SrN3Cl (P21/m)

This crystal was built from BaN3Cl (P21/m) by replacing Ba by Sr.

Method
Structure relaxed by HSE06 in our DFT code. Relaxed separately: r2SCAN (our DFT code), the hybrid B3LYP+SOC (our DFT code) and the machine-learned potential SevenNet-0.

Computing times, on virtual CPUs of a shared AMD EPYC server
Method | k-points | One run
HSE06 (our DFT code) | 5×6×4 | 66 s on 2 CPUs
r2SCAN (our DFT code) | 5×6×4 | 42 s on 1 CPU
B3LYP+SOC (our DFT code) | 3×4×2 | 2.5 min on 2 CPUs
HSE06+BSE (VASP) | 4×5×3 | not given
SevenNet-0 | n/a | under 1 s on 1 CPU
One run is the wall time to compute the 10-atom cell from scratch, at fixed geometry with those k-points, plus any analysis of its bands, orbitals and charges, which differs between methods. Semilocal runs correct the energies, forces and stresses of B3LYP+SOC (our DFT code) for a coarse k-mesh, and a single run's time leaves them out. The time of a method with +BSE in its name includes its semilocal bands and screening, but not the run whose gap it borrows.

B3LYP is a global hybrid with parameters that were fitted to molecules.

Structure
The crystal is monoclinic, P21/m (No. 11), with a = 5.420 Å, b = 4.245 Å, c = 7.636 Å, β = 100.9°. Its sites are N 2e (0.868, 1/4, 0.120), 2e (0.658, 1/4, 0.136), 2e (0.449, 1/4, 0.151); Cl 2e (0.260, 1/4, 0.549); Sr 2e (0.185, 3/4, 0.266).

Properties
Property | Method and value
Band gap (eV) | HSE06 gives 5.63, r2SCAN gives 4.71, B3LYP+SOC gives 5.98
Formation energy (eV/atom) | HSE06 gives −0.864, r2SCAN gives −1.032, SevenNet-0 gives −0.948
Volume per atom (Å³) | HSE06 gives 17.26, r2SCAN gives 16.99, B3LYP+SOC gives 17.87, SevenNet-0 gives 17.97
Bulk modulus (GPa) | B3LYP+SOC gives 39, SevenNet-0 gives 33
Harmonic-mean electron mass (m_e) | r2SCAN gives 1.108
Shear modulus (GPa) | B3LYP+SOC gives 20, SevenNet-0 gives 19
Debye temperature from elasticity (K) | B3LYP+SOC gives 325, SevenNet-0 gives 319

In HSE06 the gap is indirect. Excitons were added by the Bethe-Salpeter equation (HSE06+BSE, in VASP), on PBEsol bands moved rigidly to the gap of HSE06. In tests, such excitons' binding energies lay up to 35% above those of published calculations. The ions are held still. In a polar crystal their screening weakens the real binding, at times severalfold if it is well under 1 eV. The equation's k-mesh and limited bands can put its refractive index 5% off, or 10% near the absorption edge. HSE06's gap is often 1 to 3 eV too narrow in a wide-gap crystal, and about 1 eV in a thin film, which puts the excitons too low by as much, and an index up to 15% too high. In HSE06+BSE, the lowest direct exciton's binding energy is 2.75 eV and the mean refractive index at 589 nm is 1.93. The binding energy counts from the smallest direct gap, and that exciton is dark or weak.

Stability
At 0 K, HSE06 finds no imaginary vibration at the zone centre.